SnMo3SeTe7 (P3m1)

This crystal was derived from WMo3SeTe7 (P3m1; itself made from MoTe2 by substitution) by replacing W by Sn.

Method
The geometry is from rev-vdW-DF2 (VASP, 450 eV cutoff) under symmetry constraints.

Computing times, on virtual CPUs of a shared server
Method | k-points | One run
rev-vdW-DF2 (VASP) | 11×11×1 | not given
MS2 (GPAW) | 11×11×1 | 5.3 min on 6 CPUs
One run is the wall time to compute the 12-atom cell from scratch, at fixed geometry with those k-points, plus any analysis of its bands, orbitals and charges, which differs between methods.

A machine-learned potential finds that this structure, once disturbed, distorts and gains at least 44 meV per atom. The density of states is a broadened average over interpolated bands, and can be 20% or more from the value at the Fermi level itself.

Structure
The crystal is trigonal (P3m1). Its primitive cell in extended XYZ format, in Å:
12
Lattice="1.7611 3.0504 0 1.7611 -3.0504 0 0 0 -28.7479" pbc="T T T"
Se 0 0 -19.998
Mo 1.761 1.017 -3.309
Mo 1.761 1.017 -18.413
Mo 0 0 -25.021
Te 1.761 1.017 -8.442
Te 0 0 -1.487
Te 0 0 -5.125
Te 1.761 1.017 -13.238
Te 1.761 1.017 -23.201
Te 0 0 -16.576
Te 1.761 1.017 -26.84
Sn 0 0 -10.838

Properties
Property | rev-vdW-DF2
Formation energy (eV/atom) | −0.202
Volume per atom (Å³) | 25.74
Density of states within 0.4 eV of E_F (states/eV per atom) | 0.27

It has no band gap in rev-vdW-DF2, and the states at the Fermi level are mainly Te p.